La2PtCuGe4 (Amm2)

The starting structure is a calculated one from the Open Quantum Materials Database.

Method
Our DFT code relaxed the cell in r2SCAN, with our DFT code's soft PAW datasets, plane waves to 500 eV, Gaussian smearing of 0.1 eV. That geometry also served for N12 (VASP). A copy was also relaxed with PBEsol (our DFT code) and the machine-learned potential PET-MAD-S 1.6.

Computing times, on virtual CPUs of a shared AMD EPYC server
Method | k-points | One run
r2SCAN (our DFT code) | 8×8×8 | 3 min on 1 CPU
r2SCAN (GPAW) | 8×8×8 | not given
PBEsol (our DFT code) | 8×8×8 | 1.8 min on 1 CPU
N12 (VASP) | 8×8×8 | not given
r2SCAN+SOC (our DFT code) | 8×8×8 | 3 min on 4 CPUs
HSE06 (our DFT code) | 8×8×8 | 79 s on 12 CPUs
PET-MAD-S 1.6 | n/a | under 1 s on 1 CPU
One run is the wall time to compute the 8-atom cell from scratch, at fixed geometry with those k-points, plus any analysis of its bands, orbitals and charges, which differs between methods.

N12 is a nonseparable gradient functional of the Minnesota family, fitted to molecules and solids. The density of states is a broadened average over interpolated bands, and can be 20% or more from the value at the Fermi level itself.

Structure
The crystal is orthorhombic (Amm2). Its primitive cell in fractional coordinates:
a, b, c = 4.346, 4.415, 8.901 Å; α, β, γ = 104.36°, 90°, 90°
Cu 0.5 0.433 0.8659
Ge 0 0.3611 0.7223
Ge 0 0.6474 0.2948
Ge 0.5 0.5712 0.1425
Ge 0.5 0.8632 0.7264
La 0 0.9994 0.9987
La 0.5 0.2142 0.4284
Pt 0 0.7909 0.5818

Stability
At 0 K, PBEsol finds no imaginary vibration at the zone centre.

Properties
Formation energy (eV/atom): r2SCAN gives −0.843, PBEsol gives −0.824, PET-MAD-S 1.6 gives −0.818
Volume per atom (Å³): r2SCAN gives 20.68, PBEsol gives 20.12, PET-MAD-S 1.6 gives 20.60
Bulk modulus (GPa): PBEsol gives 100, PET-MAD-S 1.6 gives 80
Density of states at E_F (states/eV per atom): r2SCAN gives 0.32, PBEsol gives 0.36, N12 gives 0.40
Shear modulus (GPa): PBEsol gives 49, PET-MAD-S 1.6 gives 35
Debye temperature from elasticity (K): PBEsol gives 293, PET-MAD-S 1.6 gives 250
Highest phonon at Γ (cm⁻¹): PBEsol gives 249, PET-MAD-S 1.6 gives 220

It has no band gap in r2SCAN. It has none in HSE06 either.